Relaxed structures: Y2Co3AlGe4

In Y2Co3AlGe4, one Al atom in 4 was replaced by Ga or In. All runs used one cell of 40 atoms, in which the atoms and the lattice relaxed.

Y2Co3AlGe4 (P-4m2), spin-polarized, relaxed in r2SCAN (doubtful: the cells may be in different spin or electronic states, so their differences needn't come from the stated change):
{"group": "P-4m2", "cell": {"a": 4.021, "c": 10.07}, "sites": [["Al", "1b", 0.5, 0.5, 0], ["Co", "1a", 0, 0, 0], ["Co", "2g", 0, 0.5, 0.3807], ["Ge", "1c", 0.5, 0.5, 0.5], ["Ge", "1d", 0, 0, 0.5], ["Ge", "2g", 0, 0.5, 0.1528], ["Y", "2g", 0, 0.5, 0.7345]]}

Ga substituting for Al in Y2Co3AlGe4 (P-4m2), 1 in 4, spin-polarized, relaxed in r2SCAN (doubtful: the cells may be in different spin or electronic states, so their differences needn't come from the stated change):
{"group": "I-4m2", "cell": {"a": 8.074, "c": 20.128}, "sites": [["Al", "2b", 0, 0, 0.5], ["Al", "4f", 0, 0.5, 0.0004], ["Co", "8g", 0.2484, 0.2484, 0.5], ["Co", "8i", 0, 0.2499, 0.3088], ["Co", "8i", 0, 0.2499, 0.8096], ["Ga", "2a", 0, 0, 0], ["Ge", "2c", 0, 0.5, 0.25], ["Ge", "2d", 0, 0.5, 0.75], ["Ge", "4e", 0, 0, 0.2497], ["Ge", "8h", 0.2496, 0.2504, 0.75], ["Ge", "8i", 0, 0.2508, 0.4224], ["Ge", "8i", 0, 0.2518, 0.923], ["Y", "8i", 0, 0.2479, 0.6334], ["Y", "8i", 0, 0.248, 0.1332]]}

Ga substituting for Al in Y2Co3AlGe4 (P-4m2), 1 in 4, spin-polarized, relaxed in PBEsol:
{"group": "I-4m2", "cell": {"a": 7.976, "c": 19.975}, "sites": [["Al", "2b", 0, 0, 0.5], ["Al", "4f", 0, 0.5, 0.0008], ["Co", "8g", 0.2452, 0.2452, 0.5], ["Co", "8i", 0, 0.2495, 0.3096], ["Co", "8i", 0, 0.2501, 0.8109], ["Ga", "2a", 0, 0, 0], ["Ge", "2c", 0, 0.5, 0.25], ["Ge", "2d", 0, 0.5, 0.75], ["Ge", "4e", 0, 0, 0.2493], ["Ge", "8h", 0.2494, 0.2506, 0.75], ["Ge", "8i", 0, 0.2498, 0.4237], ["Ge", "8i", 0, 0.2507, 0.9252], ["Y", "8i", 0, 0.2494, 0.1312], ["Y", "8i", 0, 0.2501, 0.6319]]}

In substituting for Al in Y2Co3AlGe4 (P-4m2), 1 in 4, spin-polarized, relaxed in r2SCAN (doubtful: the cells may be in different spin or electronic states, so their differences needn't come from the stated change):
{"group": "I-4m2", "cell": {"a": 8.105, "c": 20.21}, "sites": [["Al", "2b", 0, 0, 0.5], ["Al", "4f", 0, 0.5, 0.0004], ["Co", "8g", 0.2465, 0.2465, 0.5], ["Co", "8i", 0, 0.2502, 0.8079], ["Co", "8i", 0, 0.2504, 0.3089], ["Ge", "2c", 0, 0.5, 0.25], ["Ge", "2d", 0, 0.5, 0.75], ["Ge", "4e", 0, 0, 0.25], ["Ge", "8h", 0.2495, 0.2505, 0.25], ["Ge", "8i", 0, 0.2511, 0.4223], ["Ge", "8i", 0, 0.26, 0.9202], ["In", "2a", 0, 0, 0], ["Y", "8i", 0, 0.2457, 0.6342], ["Y", "8i", 0, 0.2487, 0.1343]]}

In substituting for Al in Y2Co3AlGe4 (P-4m2), 1 in 4, spin-polarized, relaxed in PBEsol:
{"group": "I-4m2", "cell": {"a": 8.0, "c": 20.082}, "sites": [["Al", "2b", 0, 0, 0.5], ["Al", "4f", 0, 0.5, 0.0008], ["Co", "8g", 0.2448, 0.2448, 0.5], ["Co", "8i", 0, 0.2498, 0.8091], ["Co", "8i", 0, 0.2506, 0.3101], ["Ge", "2c", 0, 0.5, 0.25], ["Ge", "2d", 0, 0.5, 0.75], ["Ge", "4e", 0, 0, 0.2502], ["Ge", "8h", 0.2495, 0.2505, 0.25], ["Ge", "8i", 0, 0.2501, 0.4239], ["Ge", "8i", 0, 0.2601, 0.9218], ["In", "2a", 0, 0, 0], ["Y", "8i", 0, 0.2477, 0.6325], ["Y", "8i", 0, 0.2504, 0.1327]]}
